Relaxed structures: MgIn2Se4

In MgIn2Se4, every Se atom was replaced by S or Te. Each began in the structure of MgIn2Se4, and the atoms and the lattice relaxed within its symmetry.

MgIn2Se4 (P-42m), relaxed in BLYP (our DFT code):
{"group": "P-42m", "cell": {"a": 6.013, "c": 6.11}, "sites": [["In", "2f", 0, 0.5, 0.5], ["Mg", "1a", 0, 0, 0], ["Se", "4n", 0.2615, 0.2615, 0.2328]]}

MgIn2Se4 (P-42m), relaxed in MS2 (GPAW):
{"group": "P-42m", "cell": {"a": 5.797, "c": 5.92}, "sites": [["In", "2f", 0, 0.5, 0.5], ["Mg", "1a", 0, 0, 0], ["Se", "4n", 0.2669, 0.2669, 0.2307]]}

MgIn2Se4 (P-42m), relaxed in PBEsol+D3(BJ) (SIESTA):
{"group": "P-42m", "cell": {"a": 5.741, "c": 5.72}, "sites": [["In", "2f", 0, 0.5, 0.5], ["Mg", "1a", 0, 0, 0], ["Se", "4n", 0.2775, 0.2775, 0.2167]]}

MgIn2S4 (P-42m), relaxed in PBEsol (VASP):
{"group": "P-42m", "cell": {"a": 5.527, "c": 5.64}, "sites": [["In", "2f", 0, 0.5, 0.5], ["Mg", "1a", 0, 0, 0], ["S", "4n", 0.2651, 0.2651, 0.2321]]}

MgIn2S4 (P-42m), relaxed in BLYP (our DFT code):
{"group": "P-42m", "cell": {"a": 5.739, "c": 5.853}, "sites": [["In", "2f", 0, 0.5, 0.5], ["Mg", "1a", 0, 0, 0], ["S", "4n", 0.2554, 0.2554, 0.2387]]}

MgIn2S4 (P-42m), relaxed in MS2 (GPAW):
{"group": "P-42m", "cell": {"a": 5.559, "c": 5.701}, "sites": [["In", "2f", 0, 0.5, 0.5], ["Mg", "1a", 0, 0, 0], ["S", "4n", 0.2606, 0.2606, 0.2363]]}

MgIn2S4 (P-42m), relaxed in PBEsol+D3(BJ) (SIESTA):
{"group": "P-42m", "cell": {"a": 5.489, "c": 5.511}, "sites": [["In", "2f", 0, 0.5, 0.5], ["Mg", "1a", 0, 0, 0], ["S", "4n", 0.2722, 0.2722, 0.2226]]}

MgIn2Te4 (P-42m), relaxed in HSE06 (our DFT code):
{"group": "P-42m", "cell": {"a": 6.276, "c": 6.392}, "sites": [["In", "2f", 0, 0.5, 0.5], ["Mg", "1a", 0, 0, 0], ["Te", "4n", 0.269, 0.269, 0.2306]]}

MgIn2Te4 (P-42m), relaxed in BLYP (our DFT code):
{"group": "P-42m", "cell": {"a": 6.506, "c": 6.586}, "sites": [["In", "2f", 0, 0.5, 0.5], ["Mg", "1a", 0, 0, 0], ["Te", "4n", 0.2644, 0.2644, 0.2312]]}

MgIn2Te4 (P-42m), relaxed in MS2 (GPAW):
{"group": "P-42m", "cell": {"a": 6.242, "c": 6.324}, "sites": [["In", "2f", 0, 0.5, 0.5], ["Mg", "1a", 0, 0, 0], ["Te", "4n", 0.2714, 0.2714, 0.2283]]}

MgIn2Te4 (P-42m), relaxed in PBEsol+D3(BJ) (SIESTA):
{"group": "P-42m", "cell": {"a": 6.18, "c": 6.072}, "sites": [["In", "2f", 0, 0.5, 0.5], ["Mg", "1a", 0, 0, 0], ["Te", "4n", 0.2808, 0.2808, 0.2135]]}

MgIn2S4 (P-42m), held on the lattice of MgIn2Se4, relaxed in HSE06 (our DFT code):
{"group": "P-42m", "cell": {"a": 5.821, "c": 5.962}, "sites": [["In", "2f", 0, 0.5, 0.5], ["Mg", "1a", 0, 0, 0], ["S", "4n", 0.2467, 0.2467, 0.2547]]}

MgIn2S4 (P-42m), held on the lattice of MgIn2Se4, relaxed in PBEsol (VASP):
{"group": "P-42m", "cell": {"a": 5.776, "c": 5.842}, "sites": [["In", "2f", 0, 0.5, 0.5], ["Mg", "1a", 0, 0, 0], ["S", "4n", 0.2524, 0.2524, 0.2475]]}

MgIn2S4 (P-42m), held on the lattice of MgIn2Se4, relaxed in r2SCAN (our DFT code):
{"group": "P-42m", "cell": {"a": 5.817, "c": 5.94}, "sites": [["In", "2f", 0, 0.5, 0.5], ["Mg", "1a", 0, 0, 0], ["S", "4n", 0.2484, 0.2484, 0.2519]]}

MgIn2S4 (P-42m), held on the lattice of MgIn2Se4, relaxed in BLYP (our DFT code):
{"group": "P-42m", "cell": {"a": 6.012, "c": 6.111}, "sites": [["In", "2f", 0, 0.5, 0.5], ["Mg", "1a", 0, 0, 0], ["S", "4n", 0.2439, 0.2439, 0.2531]]}

MgIn2S4 (P-42m), held on the lattice of MgIn2Se4, relaxed in MS2 (GPAW):
{"group": "P-42m", "cell": {"a": 5.797, "c": 5.92}, "sites": [["In", "2f", 0, 0.5, 0.5], ["Mg", "1a", 0, 0, 0], ["S", "4n", 0.2487, 0.2487, 0.2513]]}

MgIn2S4 (P-42m), held on the lattice of MgIn2Se4, relaxed in PBEsol+D3(BJ) (SIESTA):
{"group": "P-42m", "cell": {"a": 5.741, "c": 5.72}, "sites": [["In", "2f", 0, 0.5, 0.5], ["Mg", "1a", 0, 0, 0], ["S", "4n", 0.2595, 0.2595, 0.2381]]}
